Relaxed structures: Hf2Ru

In Hf2Ru, a fraction x of the Hf atoms was replaced by Ti. Every composition used one cell of 6 atoms with 4 of these sites, and the atoms and the lattice relaxed.

HfTiRu (Cmcm), relaxed in PBEsol (VASP):
{"group": "Cmcm", "cell": {"a": 4.431, "b": 9.966, "c": 4.45}, "sites": [["Hf", "4c", 0, 0.0963, 0.25], ["Ru", "4c", 0, 0.249, 0.75], ["Ti", "4c", 0, 0.4057, 0.25]]}

HfTi3Ru2 (Amm2), relaxed in PBEsol (VASP):
{"group": "Amm2", "cell": {"a": 4.376, "b": 4.379, "c": 9.746}, "sites": [["Hf", "2b", 0.5, 0, 0.8422], ["Ru", "2a", 0, 0, 0.0037], ["Ru", "2b", 0.5, 0, 0.5042], ["Ti", "2a", 0, 0, 0.3423], ["Ti", "2a", 0, 0, 0.6531], ["Ti", "2b", 0.5, 0, 0.1546]]}

Ti2Ru (Fmmm), relaxed in r2SCAN (VASP):
{"group": "Fmmm", "cell": {"a": 4.351, "b": 4.355, "c": 9.637}, "sites": [["Ru", "4a", 0, 0, 0], ["Ti", "8i", 0, 0, 0.344]]}

Ti2Ru (Fmmm), relaxed in PBEsol (VASP):
{"group": "Fmmm", "cell": {"a": 4.313, "b": 4.314, "c": 9.517}, "sites": [["Ru", "4a", 0, 0, 0], ["Ti", "8i", 0, 0, 0.343]]}
